Relaxed structures: Co2HfSi2

In Co2HfSi2, one Si atom in 10 was replaced by Ge or As. All runs used one cell of 25 atoms, in which the atoms and the lattice relaxed.

Ge substituting for Si in Co2HfSi2 (I4/mmm), 1 in 10, relaxed in PBEsol (VASP):
{"group": "I4", "cell": {"a": 8.266, "c": 9.561}, "sites": [["Co", "4b", 0, 0.5, 0.1505], ["Co", "8c", 0.1001, 0.201, 0.6486], ["Co", "8c", 0.1007, 0.2018, 0.1539], ["Ge", "2a", 0, 0, 0.0167], ["Hf", "2a", 0, 0, 0.4015], ["Hf", "8c", 0.1011, 0.6973, 0.8985], ["Si", "2a", 0, 0, 0.772], ["Si", "8c", 0.1008, 0.6992, 0.2795], ["Si", "8c", 0.101, 0.699, 0.5217]]}

As substituting for Si in Co2HfSi2 (I4/mmm), 1 in 10, relaxed in PBEsol (VASP):
{"group": "I4", "cell": {"a": 8.26, "c": 9.565}, "sites": [["As", "2a", 0, 0, 0.0161], ["Co", "4b", 0, 0.5, 0.1509], ["Co", "8c", 0.1001, 0.2009, 0.1526], ["Co", "8c", 0.1008, 0.2013, 0.6495], ["Hf", "2a", 0, 0, 0.4025], ["Hf", "8c", 0.1009, 0.6973, 0.8983], ["Si", "2a", 0, 0, 0.7707], ["Si", "8c", 0.1002, 0.6994, 0.5218], ["Si", "8c", 0.1005, 0.6997, 0.28]]}
